Relaxed structures: MoVSTe3

One point defect at a time was put into MoVSTe3: Mo-on-V antisite; Mo vacancy; Te vacancy (site 2 of 3). The perfect cell has 24 atoms. Its lattice was held, and the atoms relaxed.

A neutral Mo-on-V antisite in MoVSTe3 (P3m1), 24-atom cell, spin-polarized, relaxed in PBE+D3(BJ) (GPAW):
{"group": "P3m1", "cell": {"a": 6.829, "c": 13.052}, "sites": [["Mo", "1a", 0, 0, 0.2293], ["Mo", "1c", "2/3", "1/3", 0.7577], ["Mo", "3d", 0.1667, 0.3334, 0.758], ["S", "1c", "2/3", "1/3", 0.1296], ["S", "3d", 0.1695, 0.3391, 0.1263], ["Te", "1a", 0, 0, 0.6164], ["Te", "1a", 0, 0, 0.8996], ["Te", "1c", "2/3", "1/3", 0.37], ["Te", "3d", 0.0001, 0.5001, 0.6164], ["Te", "3d", 0.1682, 0.3364, 0.371], ["Te", "3d", 0.5002, 0.0005, 0.8995], ["V", "3d", 0.0018, 0.5009, 0.2279]]}

A neutral Mo vacancy in MoVSTe3 (P3m1), 24-atom cell, spin-polarized, relaxed in PBE+D3(BJ) (GPAW):
{"group": "P3m1", "cell": {"a": 6.829, "c": 13.052}, "sites": [["Mo", "3d", 0.0147, 0.5074, 0.759], ["S", "1a", 0, 0, 0.1281], ["S", "3d", 0.0002, 0.5001, 0.1268], ["Te", "1a", 0, 0, 0.3682], ["Te", "1b", "1/3", "2/3", 0.6126], ["Te", "1b", "1/3", "2/3", 0.9057], ["Te", "3d", 0.3208, 0.1604, 0.6228], ["Te", "3d", 0.3216, 0.1608, 0.8959], ["Te", "3d", 0.5003, 0.0006, 0.3689], ["V", "1b", "1/3", "2/3", 0.2269], ["V", "3d", 0.3341, 0.167, 0.2266]]}

A neutral Te vacancy (site 2 of 3) in MoVSTe3 (P3m1), 24-atom cell, spin-polarized, relaxed in PBE+D3(BJ) (GPAW):
{"group": "P3m1", "cell": {"a": 6.829, "c": 13.052}, "sites": [["Mo", "1a", 0, 0, 0.7515], ["Mo", "3d", 0.5008, 0.0016, 0.7505], ["S", "1a", 0, 0, 0.2641], ["S", "3d", 0.0072, 0.5036, 0.1181], ["Te", "1b", "1/3", "2/3", 0.6106], ["Te", "1b", "1/3", "2/3", 0.8909], ["Te", "3d", 0.3312, 0.1656, 0.6093], ["Te", "3d", 0.3337, 0.1668, 0.8924], ["Te", "3d", 0.5004, 0.0008, 0.3697], ["V", "1b", "1/3", "2/3", 0.2282], ["V", "3d", 0.3791, 0.1896, 0.2219]]}
